Relaxed structures: Sc4ZrAg

Biaxial strain was applied to Sc4ZrAg in the (001) plane. Positive strain is tensile. The atoms and the rest of the lattice relaxed, so that the only stress is the imposed one.

Sc4ZrAg (P4/mmm), relaxed in PBEsol:
{"group": "P4/mmm", "cell": {"a": 3.194, "c": 12.949}, "sites": [["Ag", "1d", 0.5, 0.5, 0.5], ["Sc", "2g", 0, 0, 0.356], ["Sc", "2h", 0.5, 0.5, 0.1689], ["Zr", "1a", 0, 0, 0]]}

Sc4ZrAg (P4/mmm), relaxed in HSE06:
{"group": "P4/mmm", "cell": {"a": 3.26, "c": 13.247}, "sites": [["Ag", "1d", 0.5, 0.5, 0.5], ["Sc", "2g", 0, 0, 0.361], ["Sc", "2h", 0.5, 0.5, 0.1683], ["Zr", "1a", 0, 0, 0]]}

Sc4ZrAg (P4/mmm), +0.8% biaxial strain in the (001) plane, relaxed in r2SCAN:
{"group": "P4/mmm", "cell": {"a": 3.266, "c": 13.066}, "sites": [["Ag", "1d", 0.5, 0.5, 0.5], ["Sc", "2g", 0, 0, 0.3589], ["Sc", "2h", 0.5, 0.5, 0.1693], ["Zr", "1a", 0, 0, 0]]}

Sc4ZrAg (P4/mmm), +0.8% biaxial strain in the (001) plane, relaxed in PBEsol:
{"group": "P4/mmm", "cell": {"a": 3.219, "c": 12.825}, "sites": [["Ag", "1d", 0.5, 0.5, 0.5], ["Sc", "2g", 0, 0, 0.3563], ["Sc", "2h", 0.5, 0.5, 0.1686], ["Zr", "1a", 0, 0, 0]]}

Sc4ZrAg (P4/mmm), +0.8% biaxial strain in the (001) plane, relaxed in HSE06:
{"group": "P4/mmm", "cell": {"a": 3.287, "c": 13.15}, "sites": [["Ag", "1d", 0.5, 0.5, 0.5], ["Sc", "2g", 0, 0, 0.3613], ["Sc", "2h", 0.5, 0.5, 0.168], ["Zr", "1a", 0, 0, 0]]}

Sc4ZrAg (P4/mmm), +1.6% biaxial strain in the (001) plane, relaxed in r2SCAN:
{"group": "P4/mmm", "cell": {"a": 3.292, "c": 12.941}, "sites": [["Ag", "1d", 0.5, 0.5, 0.5], ["Sc", "2g", 0, 0, 0.3591], ["Sc", "2h", 0.5, 0.5, 0.169], ["Zr", "1a", 0, 0, 0]]}

Sc4ZrAg (P4/mmm), +1.6% biaxial strain in the (001) plane, relaxed in PBEsol:
{"group": "P4/mmm", "cell": {"a": 3.245, "c": 12.7}, "sites": [["Ag", "1d", 0.5, 0.5, 0.5], ["Sc", "2g", 0, 0, 0.3565], ["Sc", "2h", 0.5, 0.5, 0.1685], ["Zr", "1a", 0, 0, 0]]}

Sc4ZrAg (P4/mmm), +1.6% biaxial strain in the (001) plane, relaxed in HSE06:
{"group": "P4/mmm", "cell": {"a": 3.314, "c": 13.064}, "sites": [["Ag", "1d", 0.5, 0.5, 0.5], ["Sc", "2g", 0, 0, 0.3615], ["Sc", "2h", 0.5, 0.5, 0.1677], ["Zr", "1a", 0, 0, 0]]}

Sc4ZrAg (P4/mmm), +2.4% biaxial strain in the (001) plane, relaxed in r2SCAN:
{"group": "P4/mmm", "cell": {"a": 3.318, "c": 12.811}, "sites": [["Ag", "1d", 0.5, 0.5, 0.5], ["Sc", "2g", 0, 0, 0.3593], ["Sc", "2h", 0.5, 0.5, 0.1687], ["Zr", "1a", 0, 0, 0]]}

Sc4ZrAg (P4/mmm), +2.4% biaxial strain in the (001) plane, relaxed in PBEsol:
{"group": "P4/mmm", "cell": {"a": 3.27, "c": 12.572}, "sites": [["Ag", "1d", 0.5, 0.5, 0.5], ["Sc", "2g", 0, 0, 0.3566], ["Sc", "2h", 0.5, 0.5, 0.1684], ["Zr", "1a", 0, 0, 0]]}

Sc4ZrAg (P4/mmm), +2.4% biaxial strain in the (001) plane, relaxed in HSE06:
{"group": "P4/mmm", "cell": {"a": 3.34, "c": 12.971}, "sites": [["Ag", "1d", 0.5, 0.5, 0.5], ["Sc", "2g", 0, 0, 0.3616], ["Sc", "2h", 0.5, 0.5, 0.1674], ["Zr", "1a", 0, 0, 0]]}

Sc4ZrAg (P4/mmm), +2.4% biaxial strain in the (001) plane, other dimensions held, relaxed in r2SCAN:
{"group": "P4/mmm", "cell": {"a": 3.318, "c": 13.19}, "sites": [["Ag", "1d", 0.5, 0.5, 0.5], ["Sc", "2g", 0, 0, 0.3606], ["Sc", "2h", 0.5, 0.5, 0.1688], ["Zr", "1a", 0, 0, 0]]}

Sc4ZrAg (P4/mmm), +2.4% biaxial strain in the (001) plane, other dimensions held, relaxed in PBEsol:
{"group": "P4/mmm", "cell": {"a": 3.27, "c": 12.949}, "sites": [["Ag", "1d", 0.5, 0.5, 0.5], ["Sc", "2g", 0, 0, 0.3578], ["Sc", "2h", 0.5, 0.5, 0.1681], ["Zr", "1a", 0, 0, 0]]}

Sc4ZrAg (P4/mmm), +2.4% biaxial strain in the (001) plane, other dimensions held, relaxed in HSE06:
{"group": "P4/mmm", "cell": {"a": 3.34, "c": 13.24}, "sites": [["Ag", "1d", 0.5, 0.5, 0.5], ["Sc", "2g", 0, 0, 0.3622], ["Sc", "2h", 0.5, 0.5, 0.1673], ["Zr", "1a", 0, 0, 0]]}
